Relaxed structures: Nb3V2C2N3

One point defect at a time was put into Nb3V2C2N3: N vacancy (next to 3 Nb and 3 V); N vacancy (next to 6 Nb); Nb vacancy (site 3 of 3). The perfect cell has 40 atoms. Its lattice was held, and the atoms relaxed.

A neutral N vacancy (next to 3 Nb and 3 V) in Nb3V2C2N3 (P3m1), 40-atom cell, relaxed in r2SCAN:
{"group": "P3m1", "cell": {"a": 5.835, "c": 13.872}, "sites": [["C", "1a", 0, 0, 0.3843], ["C", "1a", 0, 0, 0.8049], ["C", "3d", 0.0003, 0.5001, 0.3858], ["C", "3d", 0.0017, 0.5008, 0.8048], ["N", "1a", 0, 0, 0.1895], ["N", "1a", 0, 0, 0.5959], ["N", "3d", 0.0021, 0.501, 0.1986], ["N", "3d", 0.0026, 0.5013, 0.0146], ["N", "3d", 0.5001, 0.0001, 0.5959], ["Nb", "1c", "2/3", "1/3", 0.4915], ["Nb", "1c", "2/3", "1/3", 0.7007], ["Nb", "1c", "2/3", "1/3", 0.9084], ["Nb", "3d", 0.1662, 0.3323, 0.7013], ["Nb", "3d", 0.1666, 0.3333, 0.4911], ["Nb", "3d", 0.1679, 0.3357, 0.9065], ["V", "1c", "2/3", "1/3", 0.107], ["V", "1c", "2/3", "1/3", 0.296], ["V", "3d", 0.1666, 0.3332, 0.2949], ["V", "3d", 0.1732, 0.3463, 0.1088]]}

A neutral N vacancy (next to 3 Nb and 3 V) in Nb3V2C2N3 (P3m1), 40-atom cell, relaxed in PBEsol:
{"group": "P3m1", "cell": {"a": 5.791, "c": 13.806}, "sites": [["C", "1a", 0, 0, 0.3848], ["C", "1a", 0, 0, 0.8051], ["C", "3d", 0.0003, 0.5001, 0.386], ["C", "3d", 0.0019, 0.5009, 0.8048], ["N", "1a", 0, 0, 0.1903], ["N", "1a", 0, 0, 0.596], ["N", "3d", 0.0021, 0.501, 0.1988], ["N", "3d", 0.0025, 0.5012, 0.0146], ["N", "3d", 0.5001, 0.0001, 0.5959], ["Nb", "1c", "2/3", "1/3", 0.4916], ["Nb", "1c", "2/3", "1/3", 0.7004], ["Nb", "1c", "2/3", "1/3", 0.9088], ["Nb", "3d", 0.1662, 0.3324, 0.701], ["Nb", "3d", 0.1667, 0.3333, 0.4913], ["Nb", "3d", 0.1677, 0.3355, 0.907], ["V", "1c", "2/3", "1/3", 0.1069], ["V", "1c", "2/3", "1/3", 0.2953], ["V", "3d", 0.1664, 0.3328, 0.2943], ["V", "3d", 0.1725, 0.3451, 0.1084]]}

A neutral N vacancy (next to 6 Nb) in Nb3V2C2N3 (P3m1), 40-atom cell, relaxed in r2SCAN:
{"group": "P3m1", "cell": {"a": 5.835, "c": 13.872}, "sites": [["C", "1a", 0, 0, 0.3856], ["C", "1a", 0, 0, 0.8046], ["C", "3d", 0.0018, 0.5009, 0.8046], ["C", "3d", 0.0019, 0.5009, 0.3856], ["N", "1a", 0, 0, 0.0146], ["N", "1a", 0, 0, 0.1977], ["N", "3d", 0.0025, 0.5012, 0.5958], ["N", "3d", 0.5, 0, 0.0146], ["N", "3d", 0.5005, 0.0009, 0.1977], ["Nb", "1c", "2/3", "1/3", 0.4914], ["Nb", "1c", "2/3", "1/3", 0.7007], ["Nb", "1c", "2/3", "1/3", 0.9083], ["Nb", "3d", 0.1662, 0.3324, 0.9077], ["Nb", "3d", 0.1681, 0.3362, 0.7024], ["Nb", "3d", 0.1681, 0.3362, 0.4899], ["V", "1c", "2/3", "1/3", 0.1068], ["V", "1c", "2/3", "1/3", 0.294], ["V", "3d", 0.1657, 0.3314, 0.295], ["V", "3d", 0.1666, 0.3332, 0.1068]]}

A neutral N vacancy (next to 6 Nb) in Nb3V2C2N3 (P3m1), 40-atom cell, relaxed in PBEsol:
{"group": "P3m1", "cell": {"a": 5.791, "c": 13.806}, "sites": [["C", "1a", 0, 0, 0.386], ["C", "1a", 0, 0, 0.8045], ["C", "3d", 0.002, 0.501, 0.8045], ["C", "3d", 0.0021, 0.5011, 0.3859], ["N", "1a", 0, 0, 0.0146], ["N", "1a", 0, 0, 0.1979], ["N", "3d", 0.0025, 0.5013, 0.5958], ["N", "3d", 0.5, 0, 0.0147], ["N", "3d", 0.5004, 0.0009, 0.198], ["Nb", "1c", "2/3", "1/3", 0.4916], ["Nb", "1c", "2/3", "1/3", 0.7003], ["Nb", "1c", "2/3", "1/3", 0.9085], ["Nb", "3d", 0.1662, 0.3325, 0.908], ["Nb", "3d", 0.1678, 0.3357, 0.7019], ["Nb", "3d", 0.1679, 0.3357, 0.4902], ["V", "1c", "2/3", "1/3", 0.1067], ["V", "1c", "2/3", "1/3", 0.2936], ["V", "3d", 0.166, 0.332, 0.2945], ["V", "3d", 0.1666, 0.3333, 0.1067]]}

A neutral Nb vacancy (site 3 of 3) in Nb3V2C2N3 (P3m1), 40-atom cell, relaxed in r2SCAN:
{"group": "P3m1", "cell": {"a": 5.835, "c": 13.872}, "sites": [["C", "1b", "1/3", "2/3", 0.3893], ["C", "1b", "1/3", "2/3", 0.8066], ["C", "3d", 0.3313, 0.1657, 0.8023], ["C", "3d", 0.3568, 0.1784, 0.3827], ["N", "1b", "1/3", "2/3", 0.0141], ["N", "1b", "1/3", "2/3", 0.1959], ["N", "1b", "1/3", "2/3", 0.5941], ["N", "3d", 0.3303, 0.1651, 0.199], ["N", "3d", 0.332, 0.166, 0.0147], ["N", "3d", 0.3518, 0.1759, 0.5972], ["Nb", "1a", 0, 0, 0.6916], ["Nb", "1a", 0, 0, 0.9052], ["Nb", "3d", 0.0019, 0.5009, 0.7006], ["Nb", "3d", 0.5004, 0.0008, 0.9071], ["Nb", "3d", 0.507, 0.0141, 0.4926], ["V", "1a", 0, 0, 0.1085], ["V", "1a", 0, 0, 0.3043], ["V", "3d", 0.0003, 0.5002, 0.1071], ["V", "3d", 0.0062, 0.5031, 0.2963]]}

A neutral Nb vacancy (site 3 of 3) in Nb3V2C2N3 (P3m1), 40-atom cell, relaxed in PBEsol:
{"group": "P3m1", "cell": {"a": 5.791, "c": 13.806}, "sites": [["C", "1c", "2/3", "1/3", 0.389], ["C", "1c", "2/3", "1/3", 0.8066], ["C", "3d", 0.1544, 0.3089, 0.3831], ["C", "3d", 0.1678, 0.3355, 0.8025], ["N", "1c", "2/3", "1/3", 0.0141], ["N", "1c", "2/3", "1/3", 0.1959], ["N", "1c", "2/3", "1/3", 0.5944], ["N", "3d", 0.1576, 0.3151, 0.5975], ["N", "3d", 0.1673, 0.3347, 0.0148], ["N", "3d", 0.1682, 0.3364, 0.1993], ["Nb", "1b", "1/3", "2/3", 0.6915], ["Nb", "1b", "1/3", "2/3", 0.9058], ["Nb", "3d", 0.3209, 0.1605, 0.4925], ["Nb", "3d", 0.3326, 0.1663, 0.9074], ["Nb", "3d", 0.3348, 0.1674, 0.7002], ["V", "1b", "1/3", "2/3", 0.1084], ["V", "1b", "1/3", "2/3", 0.3032], ["V", "3d", 0.3337, 0.1669, 0.1069], ["V", "3d", 0.3376, 0.1688, 0.2956]]}
